Relaxed structures: LuNi2B2C

In LuNi2B2C, one Ni atom in 10 was replaced by Mn or Ag. All runs used one cell of 30 atoms, in which the atoms and the lattice relaxed.

Mn substituting for Ni in LuNi2B2C (I4/mmm), 1 in 10, relaxed in PBE:
{"group": "I-4", "cell": {"a": 7.758, "c": 10.579}, "sites": [["B", "4e", 0, 0, 0.3586], ["B", "8g", 0.0952, 0.3106, 0.8623], ["B", "8g", 0.0991, 0.2965, 0.1448], ["C", "2b", 0, 0, 0.5], ["C", "8g", 0.102, 0.2962, 0.004], ["Lu", "2a", 0, 0, 0], ["Lu", "8g", 0.098, 0.3024, 0.5013], ["Mn", "2d", 0, 0.5, 0.75], ["Ni", "2c", 0, 0.5, 0.25], ["Ni", "8g", 0.0994, 0.8025, 0.7481], ["Ni", "8g", 0.1042, 0.8013, 0.2495]]}

Ag substituting for Ni in LuNi2B2C (I4/mmm), 1 in 10, relaxed in PBE:
{"group": "I-4", "cell": {"a": 7.822, "c": 10.681}, "sites": [["Ag", "2d", 0, 0.5, 0.75], ["B", "4e", 0, 0, 0.3605], ["B", "8g", 0.099, 0.3018, 0.1409], ["B", "8g", 0.109, 0.2804, 0.8638], ["C", "2b", 0, 0, 0.5], ["C", "8g", 0.0998, 0.2999, 0.001], ["Lu", "2a", 0, 0, 0], ["Lu", "8g", 0.1004, 0.2983, 0.4935], ["Ni", "2c", 0, 0.5, 0.25], ["Ni", "8g", 0.1003, 0.7982, 0.2511], ["Ni", "8g", 0.1012, 0.8067, 0.7501]]}
